Trigonal Mg5PbSSe5 from first principles

This crystal was derived from Cd5HgSSe5 (R3; itself made from CdSe by substitution) by replacing Cd by Mg, then replacing Hg by Pb.

VASP relaxed the cell in HSE06, with PBE PAW potentials (Mg, S, Se, Pb_d), a 450 eV cutoff, Gaussian smearing of 0.02 eV, 25% exact exchange screened at 0.2 1/Å, and energies, forces and stresses corrected to twice the k-points along each axis by r2SCAN's change. A copy was also relaxed with r2SCAN (VASP).

Computing times, on virtual CPUs of a shared AMD EPYC server
Method | k-points | One run
HSE06 (VASP) | 3×3×3 | not given
r2SCAN (VASP) | 4×4×4 | not given
GLLB-SC (GPAW) | 4×4×4 | 3.9 min on 2 CPUs
MVS (VASP) | 4×4×4 | not given
B3LYP (VASP) | 2×2×2 | not given
One run is the wall time to compute the 12-atom cell from scratch, at fixed geometry with those k-points, plus any analysis of its bands, orbitals and charges, which differs between methods. Semilocal runs correct the energies, forces and stresses of HSE06 (VASP) for a coarse k-mesh, and a single run's time leaves them out.

Spin-orbit coupling is left out of the properties listed below, though the crystal holds Pb. The formation energy's elemental references include the S8 molecule.

The crystal is trigonal (R3). Its primitive cell in fractional coordinates:
a, b, c = 7.996, 7.996, 7.996 Å; α, β, γ = 55.97°, 55.97°, 55.97°
S 0.3649 0.3649 0.3649
Se 0.5871 0.2163 0.8242
Se 0.7086 0.7086 0.7086
Se 0.8242 0.5871 0.2163
Se 0.0365 0.0365 0.0365
Se 0.2163 0.8242 0.5871
Mg 0.4894 0.4894 0.4894
Mg 0.3407 0.0015 0.6645
Mg 0.8355 0.8355 0.8355
Mg 0.6645 0.3407 0.0015
Mg 0.0015 0.6645 0.3407
Pb 0.179 0.179 0.179

Property | Method and value
Band gap (eV) | HSE06 gives 2.29, r2SCAN gives 2.10
Formation energy (eV/atom) | HSE06 gives −1.234, r2SCAN gives −1.295
Volume per atom (Å³) | HSE06 gives 27.32, r2SCAN gives 27.24

In HSE06 the gap is indirect; the conduction edge is mainly Mg s and Se s. GLLB-SC in the program GPAW disagrees on the band gap, giving 3.38 eV. Local-orbital PBEsol in the program GPAW disagrees on the band gap, giving 1.40 eV.

At 0 K, the machine-learned potential PET-OMAD-S finds no imaginary vibration at the zone centre.